Crystal record: KLiCu2Cl4 (I222)

The starting structure is a calculated one from the Alexandria database (agm004788269).

Method
HSE06: hybrid DFT (our DFT code), gave the structure
r2SCAN: meta-GGA DFT (our DFT code), relaxed for itself
MACE-MPA-0+D3(BJ): machine-learned potential, relaxed for itself
mBEEF: meta-GGA DFT (VASP), at the HSE06 geometry

Computing times, on virtual CPUs of a shared AMD EPYC server
Method | k-points | One run
HSE06 (our DFT code) | 5×5×5 | 1.9 min on 2 CPUs
r2SCAN (our DFT code) | 5×5×5 | 63 s on 1 CPU
mBEEF (VASP) | 5×5×5 | not given
HISS (our DFT code) | 3×3×3 | 56 s on 1 CPU
MACE-MPA-0+D3(BJ) | n/a | under 1 s on 1 CPU
One run is the wall time to compute the 8-atom cell from scratch, at fixed geometry with those k-points, plus any analysis of its bands, orbitals and charges, which differs between methods.

mBEEF is a meta-GGA that was fitted to molecules, solids and adsorption together. mBEEF typically makes a semiconductor's gap 0.5 eV too narrow. A review of the runs doubts the band gap from mBEEF (VASP), as the result may owe much to the strain of another method's geometry.

Structure
Orthorhombic, I222 (No. 23), with a = 6.473 Å, b = 7.594 Å, c = 8.197 Å
Li 2c (0, 0, 1/2)
Cl 8k (0.230, 0.165, 0.331)
K 2a (0, 0, 0)
Cu 4j (0, 1/2, 0.164)

K has 8 Cl at 3.34 to 3.38 Å; Li has 4 Cl at 2.39 Å.

Stability
At 0 K, PBEsol in the program GPAW finds no imaginary vibration at the zone centre.

Properties
Property | Method and value
Band gap (eV) | HSE06 gives 3.70, r2SCAN gives 2.48, mBEEF gives 2.69
Formation energy (eV/atom) | HSE06 gives −1.343, r2SCAN gives −1.365, MACE-MPA-0+D3(BJ) gives −1.287
Volume per atom (Å³) | HSE06 gives 25.18, r2SCAN gives 23.66, MACE-MPA-0+D3(BJ) gives 23.12
Bulk modulus (GPa) | MACE-MPA-0+D3(BJ) gives 16
Harmonic-mean electron mass (m_e) | r2SCAN gives 0.657, mBEEF gives 0.661
Harmonic-mean hole mass (m_e) | r2SCAN gives 1.26, mBEEF gives 1.59
Shear modulus (GPa) | MACE-MPA-0+D3(BJ) gives 9

In HSE06 the gap is indirect. LDA in our DFT code disagrees on the volume per atom, giving 20.88 Å³. r2SCAN+D4 in our DFT code has no result, as its dispersion term jumps near this geometry.